BaMgSeSO8 (R3)

This crystal was modelled from BaMgS2O8 (R-3) by replacing 50% of the S by Se in an ordered pattern.

How was it computed?
VASP relaxed the cell in r2SCAN, with PBE PAW potentials (O, Mg, S, Se, Ba_sv_GW), a 520 eV cutoff, Gaussian smearing of 0.02 eV. A copy was also relaxed with the hybrid HSE06 (VASP) and PBEsol (VASP).

Computing times, on virtual CPUs of a shared Intel Xeon server
Method | k-points | One run
r2SCAN (VASP) | 6×6×6 | not given
PBEsol (VASP) | 6×6×6 | not given
r2SCAN+D3(BJ) (GPAW) | 6×6×6 | 15 min on 6 CPUs
v2-sregTM (VASP) | 6×6×6 | not given
RS-DDH (VASP) | 4×4×4 | not given
HSE06 (VASP) | 3×3×3 | not given
One run is the wall time to compute the 12-atom cell from scratch, at fixed geometry with those k-points, plus any analysis of its bands, orbitals and charges, which differs between methods. One run of RS-DDH (VASP) leaves out the run for its permittivity. Semilocal runs correct the energies, forces and stresses of HSE06 (VASP) for a coarse k-mesh, and a single run's time leaves them out.

The formation energy's elemental references include the S8 molecule. The HSE06 k-mesh is coarse, which can put its gap about 0.05 eV off.

What does the calculation predict?
Band gap (eV): r2SCAN gives 4.95, HSE06 gives 6.46, PBEsol gives 4.04
Formation energy (eV/atom): r2SCAN gives −2.029, HSE06 gives −1.938, PBEsol gives −1.925
Volume per atom (Å³): r2SCAN gives 13.20, HSE06 gives 13.49, PBEsol gives 13.10
Mean static permittivity: PBEsol gives 8.6

In r2SCAN the gap is indirect; the valence edge is mainly O p; the conduction edge is mainly O p and O s.

What is known of its stability?
At 0 K, PBEsol finds no imaginary vibration at the zone centre. Its r2SCAN energy of mixing from BaMgS2O8 and BaMgSe2O8 in the R-3 structure is +5 meV/atom.

Where are the atoms?
The crystal is trigonal (R3). Its primitive cell in extended XYZ format, in Å:
12
Lattice="-4.9677 0 0 2.4838 -4.3021 0 2.4838 1.434 7.41" pbc="T T T"
O 0 -2.868 0.374
O 0 0 6.887
O 1.581 -2.801 2.494
O -1.402 -0.112 4.958
O -3.216 0.031 2.494
O 3.088 -3.032 4.958
O -0.849 -1.533 2.494
O 0.798 -1.158 4.958
Mg 2.484 -1.434 3.76
Se 0 -2.868 2.036
S 0 0 5.405
Ba 0 -2.868 7.346